Relaxed structures: CoSi

In CoSi, every Co atom was replaced by Ni, Ru or Pt. Each began in the structure of CoSi, and the atoms and the lattice relaxed within its symmetry.

CoSi (Pm-3m), spin-polarized, relaxed in RPBE (VASP):
{"group": "Pm-3m", "cell": {"a": 2.802}, "sites": [["Co", "1a", 0, 0, 0], ["Si", "1b", 0.5, 0.5, 0.5]]}

NiSi (Pm-3m), unstable to distortion according to a learned potential, relaxed in RPBE (VASP):
{"group": "Pm-3m", "cell": {"a": 2.856}, "sites": [["Ni", "1a", 0, 0, 0], ["Si", "1b", 0.5, 0.5, 0.5]]}

PtSi (Pm-3m), unstable to distortion according to a learned potential, relaxed in PBE (our DFT code):
{"group": "Pm-3m", "cell": {"a": 3.078}, "sites": [["Pt", "1a", 0, 0, 0], ["Si", "1b", 0.5, 0.5, 0.5]]}

PtSi (Pm-3m), unstable to distortion according to a learned potential, relaxed in RPBE (VASP):
{"group": "Pm-3m", "cell": {"a": 3.091}, "sites": [["Pt", "1a", 0, 0, 0], ["Si", "1b", 0.5, 0.5, 0.5]]}

PtSi (Pm-3m), held on the lattice of CoSi, relaxed in PBE (our DFT code):
{"group": "Pm-3m", "cell": {"a": 2.786}, "sites": [["Pt", "1a", 0, 0, 0], ["Si", "1b", 0.5, 0.5, 0.5]]}

PtSi (Pm-3m), held on the lattice of CoSi, relaxed in RPBE (VASP):
{"group": "Pm-3m", "cell": {"a": 2.802}, "sites": [["Pt", "1a", 0, 0, 0], ["Si", "1b", 0.5, 0.5, 0.5]]}
